FeAu2In2 (P-3m1)

This crystal was modelled from CoAu2In2 (P-3m1; itself made from Au3In2 by substitution) by replacing Co by Fe.

Method
The geometry is from r2SCAN (VASP, 500 eV cutoff) under symmetry constraints. Values from PBEsol (VASP) and the machine-learned potential PET-OMat-S follow a separate relaxation.

Computing times, on virtual CPUs of a shared Intel Xeon server
Method | k-points | One run
r2SCAN (VASP) | 10×10×7 | 3.9 min on 8 CPUs
PBEsol (VASP) | 10×10×7 | 3.6 min on 1 CPU
PET-OMat-S | n/a | under 1 s on 1 CPU
One run is the wall time to compute the 5-atom cell from scratch, at fixed geometry with those k-points, plus any analysis of its bands, orbitals and charges, which differs between methods.

The density of states is a broadened average over interpolated bands, and can be 20% or more from the value at the Fermi level itself. The spins were started parallel, and another order may lie lower.

Structure
The crystal is trigonal (P-3m1). Its primitive cell in POSCAR format:
FeAu2In2
1.0
4.5185 0 0
-2.2592 3.9131 0
0 0 5.7238
Fe In Au
1 2 2
Direct
0 0 0
0.6667 0.3333 0.3354
0.3333 0.6667 0.6646
0.6667 0.3333 0.8271
0.3333 0.6667 0.1729

Properties
Property | r2SCAN | PBEsol | PET-OMat-S
Formation energy (eV/atom) | −0.049 | 0.065 | 0.041
Spin moment per atom (μB) | 0.63 | 0.60 | n/a
Volume per atom (Å³) | 20.24 | 19.51 | 20.66
Bulk modulus (GPa) | n/a | n/a | 77
Density of states at E_F (states/eV per atom) | 0.37 | 0.74 | n/a

It has no band gap in r2SCAN.

Stability
At 0 K, PET-OMat-S finds no imaginary vibration in a supercell of 40 atoms.